Relaxed structures: HfZrN2I2

In a sheet of HfZrN2I2, every I atom was replaced by Cl or Br. Each began in the structure of HfZrN2I2, and the atoms and the in-plane lattice relaxed within its symmetry.

A sheet of HfZrN2I2, relaxed in PBE (GPAW):
6
Lattice="3.7252 0 0 -1.8626 3.2261 0 0 0 19.934" pbc="T T F"
I 0 2.151 6.477
Hf 1.863 1.075 8.687
N 0 0 9.078
N 1.863 1.075 10.828
Zr 0 0 11.231
I 0 2.151 13.45

A sheet of HfZrN2Cl2, relaxed in LDA (VASP):
6
Lattice="3.5444 0 0 -1.7722 3.0695 0 0 0 19.0231" pbc="T T F"
Cl 0 2.046 6.449
Hf 1.772 1.023 8.211
N 0 0 8.641
N 1.772 1.023 10.336
Zr 0 0 10.799
Cl 0 2.046 12.576

A sheet of HfZrN2Cl2, relaxed in PBE (GPAW):
6
Lattice="3.6102 0 0 -1.8051 3.1266 0 0 0 19.0231" pbc="T T F"
Cl 0 2.084 6.385
Hf 1.805 1.042 8.196
N 0 0 8.635
N 1.805 1.042 10.358
Zr 0 0 10.811
Cl 0 2.084 12.626

A sheet of HfZrN2Br2, relaxed in LDA (VASP):
6
Lattice="3.5772 0 0 -1.7886 3.0979 0 0 0 19.3418" pbc="T T F"
Br 0 2.065 6.443
Hf 1.789 1.033 8.379
N 0 0 8.792
N 1.789 1.033 10.503
Zr 0 0 10.948
Br 0 2.065 12.9

A sheet of HfZrN2Br2, relaxed in PBE (GPAW):
6
Lattice="3.6464 0 0 -1.8232 3.1579 0 0 0 19.3418" pbc="T T F"
Br 0 2.105 6.377
Hf 1.823 1.053 8.366
N 0 0 8.787
N 1.823 1.053 10.524
Zr 0 0 10.959
Br 0 2.105 12.953
